Relaxed structures: ZrTiSe2Te2

In ZrTiSe2Te2 at 1.5 GPa, every Zr atom was replaced by Mo, Sn or Hf. Each began in the structure of ZrTiSe2Te2, and the atoms and the lattice relaxed at 1.5 GPa within its symmetry.

ZrTiSe2Te2 (P3m1), at 1.5 GPa, relaxed in r2SCAN+rVV10 (VASP):
{"group": "P3m1", "cell": {"a": 3.749, "c": 12.601}, "sites": [["Se", "1b", "1/3", "2/3", 0.1429], ["Se", "1c", "2/3", "1/3", 0.371], ["Te", "1b", "1/3", "2/3", 0.6185], ["Te", "1c", "2/3", "1/3", 0.8691], ["Ti", "1a", 0, 0, 0.4779], ["Zr", "1a", 0, 0, 0.0206]]}

MoTiSe2Te2 (P3m1), at 1.5 GPa, relaxed in r2SCAN+rVV10 (VASP):
{"group": "P3m1", "cell": {"a": 3.517, "c": 12.926}, "sites": [["Mo", "1a", 0, 0, 0.0232], ["Se", "1b", "1/3", "2/3", 0.1424], ["Se", "1c", "2/3", "1/3", 0.3611], ["Te", "1b", "1/3", "2/3", 0.6187], ["Te", "1c", "2/3", "1/3", 0.8797], ["Ti", "1a", 0, 0, 0.4749]]}

MoTiSe2Te2 (P3m1), at 1.5 GPa, relaxed in rev-vdW-DF2 (VASP):
{"group": "P3m1", "cell": {"a": 3.488, "c": 12.88}, "sites": [["Mo", "1a", 0, 0, 0.0233], ["Se", "1b", "1/3", "2/3", 0.1455], ["Se", "1c", "2/3", "1/3", 0.3584], ["Te", "1b", "1/3", "2/3", 0.621], ["Te", "1c", "2/3", "1/3", 0.8769], ["Ti", "1a", 0, 0, 0.4749]]}

SnTiSe2Te2 (P3m1), at 1.5 GPa, relaxed in r2SCAN+rVV10 (VASP):
{"group": "P3m1", "cell": {"a": 3.796, "c": 12.6}, "sites": [["Se", "1b", "1/3", "2/3", 0.1453], ["Se", "1c", "2/3", "1/3", 0.3713], ["Sn", "1a", 0, 0, 0.0199], ["Te", "1b", "1/3", "2/3", 0.6159], ["Te", "1c", "2/3", "1/3", 0.8711], ["Ti", "1a", 0, 0, 0.4765]]}

SnTiSe2Te2 (P3m1), at 1.5 GPa, relaxed in rev-vdW-DF2 (VASP):
{"group": "P3m1", "cell": {"a": 3.77, "c": 12.563}, "sites": [["Se", "1b", "1/3", "2/3", 0.1504], ["Se", "1c", "2/3", "1/3", 0.3689], ["Sn", "1a", 0, 0, 0.0218], ["Te", "1b", "1/3", "2/3", 0.6179], ["Te", "1c", "2/3", "1/3", 0.8646], ["Ti", "1a", 0, 0, 0.4765]]}

HfTiSe2Te2 (P3m1), at 1.5 GPa, relaxed in r2SCAN+rVV10 (VASP):
{"group": "P3m1", "cell": {"a": 3.736, "c": 12.612}, "sites": [["Hf", "1a", 0, 0, 0.0206], ["Se", "1b", "1/3", "2/3", 0.1406], ["Se", "1c", "2/3", "1/3", 0.3703], ["Te", "1b", "1/3", "2/3", 0.6186], ["Te", "1c", "2/3", "1/3", 0.872], ["Ti", "1a", 0, 0, 0.4778]]}

HfTiSe2Te2 (P3m1), at 1.5 GPa, relaxed in rev-vdW-DF2 (VASP):
{"group": "P3m1", "cell": {"a": 3.7, "c": 12.53}, "sites": [["Hf", "1a", 0, 0, 0.0198], ["Se", "1b", "1/3", "2/3", 0.1439], ["Se", "1c", "2/3", "1/3", 0.3681], ["Te", "1b", "1/3", "2/3", 0.6222], ["Te", "1c", "2/3", "1/3", 0.8674], ["Ti", "1a", 0, 0, 0.4787]]}
